Relaxed structures: GaAlP2

Films of GaAlP2 with (100) faces were cut to different thicknesses. Each has the bulk's composition, and bare surfaces. Indices refer to the conventional cell of the ordered crystal (P-4m2). On the cubic axes of the simpler crystal in which Al and Ga aren't told apart, (100) is of the type {110}. The in-plane lattice was held at the bulk's, and all atoms relaxed.

The (100) surface of GaAlP2 (P-4m2), 5.8 Å film, relaxed in PBE (VASP):
12
Lattice="3.8963 0 0 0 10.9925 0 0 0 16.8963" pbc="T T F"
P 0 5.508 6.293
P 0 10.989 6.318
Ga 1.948 4.321 6.846
Al 1.948 9.834 6.869
Al 0 1.142 8.448
P 1.948 2.553 8.448
Ga 0 6.637 8.448
P 1.948 8.061 8.448
Ga 1.948 4.321 10.05
Al 1.948 9.834 10.027
P 0 5.508 10.603
P 0 10.989 10.579

The (100) surface of GaAlP2 (P-4m2), 9.7 Å film, relaxed in PBE (VASP):
20
Lattice="3.8963 0 0 0 10.9925 0 0 0 20.7926" pbc="T T F"
P 0 0.039 6.319
P 0 5.549 6.307
Ga 1.948 4.403 6.925
Al 1.948 9.922 6.946
Al 0 1.243 8.371
Ga 0 6.746 8.387
P 1.948 2.617 8.451
P 1.948 8.131 8.452
Ga 1.948 4.02 10.396
P 0 5.416 10.396
Al 1.948 9.523 10.396
P 0 10.92 10.396
P 1.948 2.617 12.342
P 1.948 8.131 12.341
Al 0 1.243 12.422
Ga 0 6.746 12.406
Al 1.948 9.922 13.847
Ga 1.948 4.403 13.868
P 0 0.039 14.474
P 0 5.549 14.486

The (100) surface of GaAlP2 (P-4m2), 13.6 Å film, relaxed in PBE (VASP):
28
Lattice="3.8963 0 0 0 10.9925 0 0 0 24.6889" pbc="T T F"
P 0 0.064 6.314
P 0 5.574 6.304
Ga 1.948 4.429 6.928
Al 1.948 9.949 6.948
Al 0 1.279 8.358
Ga 0 6.779 8.376
P 1.948 2.649 8.461
P 1.948 8.162 8.461
Ga 1.948 4.052 10.416
P 0 5.437 10.381
Al 1.948 9.552 10.412
P 0 10.937 10.372
Al 0 1.289 12.344
P 1.948 2.66 12.344
Ga 0 6.792 12.344
P 1.948 8.175 12.344
Ga 1.948 4.052 14.273
P 0 5.437 14.308
Al 1.948 9.552 14.276
P 0 10.937 14.316
P 1.948 2.649 16.228
P 1.948 8.162 16.228
Al 0 1.279 16.331
Ga 0 6.779 16.313
Al 1.948 9.949 17.741
Ga 1.948 4.429 17.761
P 0 0.064 18.375
P 0 5.574 18.385

The (100) surface of GaAlP2 (P-4m2), 17.5 Å film, relaxed in PBE (VASP):
36
Lattice="3.8963 0 0 0 10.9925 0 0 0 28.5852" pbc="T T F"
P 0 0.078 6.313
P 0 5.591 6.303
Ga 1.948 4.447 6.928
Al 1.948 9.964 6.95
Al 0 1.296 8.355
Ga 0 6.795 8.376
P 1.948 2.666 8.462
P 1.948 8.178 8.464
Ga 1.948 4.066 10.42
P 0 5.451 10.378
Al 1.948 9.567 10.417
P 0 10.952 10.369
Al 0 1.311 12.333
Ga 0 6.811 12.337
P 1.948 2.68 12.353
P 1.948 8.193 12.352
Ga 1.948 4.069 14.293
P 0 5.442 14.293
Al 1.948 9.567 14.293
P 0 10.94 14.293
P 1.948 2.68 16.232
Ga 0 6.811 16.249
P 1.948 8.193 16.233
Al 0 1.311 16.252
Ga 1.948 4.066 18.165
P 0 5.451 18.207
Al 1.948 9.567 18.168
P 0 10.952 18.217
P 1.948 2.666 20.124
P 1.948 8.178 20.121
Al 0 1.296 20.23
Ga 0 6.795 20.209
Al 1.948 9.964 21.636
Ga 1.948 4.447 21.657
P 0 0.078 22.272
P 0 5.591 22.282
